Eu2Sm9Fe4In9 (Cmmm)

The starting structure is that of Sm11Ni4In9 (Cmmm), with the Sm on one of its sites replaced by Eu, and Ni replaced by Fe.

Method
VASP relaxed the atoms and the lattice in PBE+U, with PBE PAW potentials (Fe_pv, In_d, Sm_3, Eu), a 520 eV cutoff, Gaussian smearing of 0.1 eV, U = 6 eV on Eu f and 2×2×7 k-points along the computed cell's own vectors. The spins are collinear and spin–orbit coupling is left out, so no moment has an orbital part. An atom's moment is the part within a sphere round it, so the atoms' moments needn't add up to the cell's. In a test, such moments on V to Ni lay typically 0.2 to 0.4 μB from measured ordered moments. In a test, a search of spin orders like the one below ended with antiparallel spins for three in four known antiferromagnets, and with parallel ones for seven in eight ferromagnets.

Computing times, on virtual CPUs of a shared Intel Xeon server
Method | k-points | Work | Runs | Total CPU time
PBE+U (VASP) | 2×2×7 | 1 cell of 24 atoms, relaxed | 6 | 37 h
A total includes any relaxation, mostly from another method's geometry, and further runs for band edges, spin states, other properties or references, whose cells and meshes can differ.

The 4f electrons of Sm are frozen in the core, as in Sm³⁺, so no computed moment includes theirs. By Hund's rules the free ion has 0.71 μB, from spin and orbit together, and a crystal's field can lower that. The PBE+U formation energy is against the pure elements, each relaxed by the same method, and has no fitted corrections. In a test on known compounds, such values lay typically 0.05 eV per atom from measured enthalpies, and over 0.18 in one case of ten. It doesn't show whether the crystal is stable against other compounds.

Results
Property | Method and value
Net spin moment of the 24-atom cell, without the 4f electrons of Sm | PBE+U gives 8.22 μB
Formation energy | PBE+U gives −0.259 eV/atom
Volume | PBE+U gives 25.87 Å³ per atom

In PBE+U the state given has antiparallel spins that don't cancel, and no gap or one of under 0.1 eV. Its spins started with sizes of 3 μB on Fe and 7 μB on Eu. The crystal was first relaxed from a start with the spin of Eu opposed to those of the 3d metals, and two other patterns of signs were then tried at that geometry. The first state is the one given. The nearest other had antiparallel spins that cancel, and lay 18 meV per atom of Eu or Fe above it. An order that wasn't tried may lie lower. The relaxation kept the symmetry of the atoms and their starting spins. Any distortions of under 0.02 Å were then averaged out.

Structure
The crystal is orthorhombic (Cmmm). Its 24-atom cell in JSON:
{"lattice_angstrom": [[7.3521, -11.009, 0.0], [7.3521, 11.009, 0.0], [0.0, 0.0, 3.8356]], "species": ["Fe", "Fe", "Fe", "Fe", "In", "In", "In", "In", "In", "In", "In", "In", "In", "Sm", "Sm", "Sm", "Sm", "Sm", "Sm", "Sm", "Sm", "Sm", "Eu", "Eu"], "fractional": [[0.4597, 0.2516, 0.5], [0.5403, 0.7484, 0.5], [0.2516, 0.4597, 0.5], [0.7484, 0.5403, 0.5], [0.3695, 0.8403, 0.5], [0.6305, 0.1597, 0.5], [0.8403, 0.3695, 0.5], [0.1597, 0.6305, 0.5], [0.2186, 0.0732, 0.5], [0.7814, 0.9268, 0.5], [0.0732, 0.2186, 0.5], [0.9268, 0.7814, 0.5], [0.5, 0.5, 0.5], [0.4171, 0.08, 0.0], [0.5829, 0.92, 0.0], [0.08, 0.4171, 0.0], [0.92, 0.5829, 0.0], [0.164, 0.836, 0.0], [0.836, 0.164, 0.0], [0.3721, 0.6279, 0.0], [0.6279, 0.3721, 0.0], [0.0, 0.0, 0.0], [0.3068, 0.3068, 0.0], [0.6932, 0.6932, 0.0]]}

Spin moments in μB, without the 4f electrons of Sm, in the same order of atoms:
PBE+U: −2.13 −2.13 −2.13 −2.13 0.01 0.01 0.01 0.01 0.01 0.01 0.01 0.01 0.01 0.19 0.19 0.19 0.19 0.02 0.02 0.21 0.21 0.01 6.75 6.75